Relaxed structures: Zr2Fe3Ge

In Zr2Fe3Ge, the spins of the Fe atoms were started parallel, alternating in sign from one plane of Fe to the next, or absent. Indices refer to the conventional cell of the ordered crystal (P63/mmc). The atoms, the lattice and the sizes of the moments relaxed in each state.

Zr2Fe3Ge (P63/mmc), spins ferromagnetic, relaxed in PBE (VASP):
{"group": "P6_3/mmc", "cell": {"a": 5.013, "c": 8.177}, "sites": [["Fe", "6h", 0.1732, 0.3464, 0.75], ["Ge", "2a", 0, 0, 0], ["Zr", "4f", "1/3", "2/3", 0.0656]]}

Zr2Fe3Ge (P63/mmc), spins alternating (0001) planes, relaxed in PBE (VASP):
{"group": "P6_3/mmc", "cell": {"a": 5.013, "c": 8.162}, "sites": [["Fe", "6h", 0.1732, 0.3464, 0.25], ["Ge", "2a", 0, 0, 0], ["Zr", "4f", "1/3", "2/3", 0.5663]]}

Zr2Fe3Ge (P63/mmc), no spin, relaxed in PBE (VASP):
{"group": "P6_3/mmc", "cell": {"a": 5.048, "c": 7.849}, "sites": [["Fe", "6h", 0.1771, 0.3541, 0.75], ["Ge", "2a", 0, 0, 0], ["Zr", "4f", "1/3", "2/3", 0.0655]]}
